Relaxed structures: Ca2TeSe

In Ca2TeSe, one Se atom in 8 (site 1 of 3) was replaced by S or As. All runs used one cell of 32 atoms, in which the atoms and the lattice relaxed.

S substituting for Se (site 1 of 3) in Ca2TeSe (P4/mmm), 1 in 8, relaxed in PBEsol (VASP):
32
Lattice="-4.3144 4.3144 0 4.3144 4.3144 0 4.3144 0 -24.2553" pbc="T T T"
Se 2.157 2.157 -23.899
Ca 0 4.314 -23.868
Ca 4.314 4.314 -23.868
S 2.157 6.472 -23.88
Ca 2.157 6.472 -21.073
Ca 2.157 2.157 -20.993
Se 0 4.314 -21.008
Se 4.314 4.314 -21.008
Se 2.157 2.157 -18.091
Ca 0 4.314 -18.128
Ca 4.314 4.314 -18.128
Se 2.157 6.472 -18.124
Ca 2.157 6.472 -15.175
Ca 2.157 2.157 -15.147
Te 0 4.314 -15.01
Te 4.314 4.314 -15.01
Te 2.157 6.472 -11.968
Te 2.157 2.157 -11.948
Ca 0 4.314 -11.801
Ca 4.314 4.314 -11.801
Se 0 4.314 -8.854
Se 4.314 4.314 -8.854
Ca 2.157 6.472 -8.863
Ca 2.157 2.157 -8.836
Ca 0 4.314 -5.911
Ca 4.314 4.314 -5.911
Te 2.157 6.472 -5.762
Te 2.157 2.157 -5.718
Te 0 4.314 -2.707
Te 4.314 4.314 -2.707
Ca 2.157 6.472 -2.581
Ca 2.157 2.157 -2.45

As substituting for Se (site 1 of 3) in Ca2TeSe (P4/mmm), 1 in 8, spin-polarized, relaxed in PBEsol (VASP):
32
Lattice="-4.3202 4.3202 0 4.3202 4.3202 0 4.3202 0 -24.3362" pbc="T T T"
Se 2.16 2.16 -23.983
As 2.16 6.48 -23.994
Ca 0 4.32 -23.937
Ca 4.32 4.32 -23.937
Ca 2.16 2.16 -21.065
Ca 2.16 6.48 -21.061
Se 0 4.32 -21.038
Se 4.32 4.32 -21.038
Ca 0 4.32 -18.177
Ca 4.32 4.32 -18.177
Se 2.16 2.16 -18.13
Se 2.16 6.48 -18.127
Ca 2.16 2.16 -15.208
Ca 2.16 6.48 -15.204
Te 0 4.32 -15.038
Te 4.32 4.32 -15.038
Te 2.16 2.16 -11.995
Te 2.16 6.48 -11.995
Ca 0 4.32 -11.841
Ca 4.32 4.32 -11.841
Ca 2.16 2.16 -8.893
Se 0 4.32 -8.892
Se 4.32 4.32 -8.892
Ca 2.16 6.48 -8.89
Ca 0 4.32 -5.94
Ca 4.32 4.32 -5.94
Te 2.16 2.16 -5.787
Te 2.16 6.48 -5.791
Te 0 4.32 -2.754
Te 4.32 4.32 -2.754
Ca 2.16 2.16 -2.594
Ca 2.16 6.48 -2.564
